Relaxed structures: LiTaO3

In LiTaO3, a fraction x of the Li atoms was replaced by K. Every composition used one cell of 10 atoms with 2 of these sites, and the atoms and the lattice relaxed.

LiTaO3 (R3c), relaxed in PBEsol (VASP):
{"group": "R3c", "cell": {"a": 5.144, "c": 13.779}, "sites": [["Li", "6a", 0, 0, 0.4981], ["O", "18b", 0.0106, 0.3813, 0.0444], ["Ta", "6a", 0, 0, 0.2815]]}

LiTaO3 (R3c), relaxed in mBEEF (VASP):
{"group": "R3c", "cell": {"a": 5.114, "c": 13.833}, "sites": [["Li", "6a", 0, 0, 0.0019], ["O", "18b", 0.0446, 0.3425, 0.288], ["Ta", "6a", 0, 0, 0.2213]]}

LiTaO3 (R3c), relaxed in r2SCAN50 (VASP):
{"group": "R3c", "cell": {"a": 5.083, "c": 13.65}, "sites": [["Li", "6a", 0, 0, 0.4973], ["O", "18b", 0.0109, 0.381, 0.0448], ["Ta", "6a", 0, 0, 0.2811]]}

KLiTa2O6 (R3), unstable to distortion according to a learned potential, relaxed in r2SCAN50 (VASP):
{"group": "R3", "cell": {"a": 5.505, "c": 13.772}, "sites": [["K", "3a", 0, 0, 0.967], ["Li", "3a", 0, 0, 0.5222], ["O", "9b", 0.1303, 0.7956, 0.7934], ["O", "9b", 0.1555, 0.3439, 0.2886], ["Ta", "3a", 0, 0, 0.2176], ["Ta", "3a", 0, 0, 0.7215]]}

KLiTa2O6 (R3), unstable to distortion according to a learned potential, relaxed in LDA (SIESTA):
{"group": "R3", "cell": {"a": 5.455, "c": 13.701}, "sites": [["K", "3a", 0, 0, 0.0325], ["Li", "3a", 0, 0, 0.4887], ["O", "9b", 0.0015, 0.5734, 0.5385], ["O", "9b", 0.0099, 0.4742, 0.0422], ["Ta", "3a", 0, 0, 0.2792], ["Ta", "3a", 0, 0, 0.7832]]}

KTaO3 (Pm-3m), relaxed in PBEsol (VASP):
{"group": "Pm-3m", "cell": {"a": 3.99}, "sites": [["K", "1a", 0, 0, 0], ["O", "3c", 0, 0.5, 0.5], ["Ta", "1b", 0.5, 0.5, 0.5]]}

KTaO3 (Pm-3m), relaxed in mBEEF (VASP):
{"group": "Pm-3m", "cell": {"a": 3.992}, "sites": [["K", "1a", 0, 0, 0], ["O", "3c", 0, 0.5, 0.5], ["Ta", "1b", 0.5, 0.5, 0.5]]}

KTaO3 (Pm-3m), relaxed in r2SCAN50 (VASP):
{"group": "Pm-3m", "cell": {"a": 3.949}, "sites": [["K", "1a", 0, 0, 0], ["O", "3c", 0, 0.5, 0.5], ["Ta", "1b", 0.5, 0.5, 0.5]]}
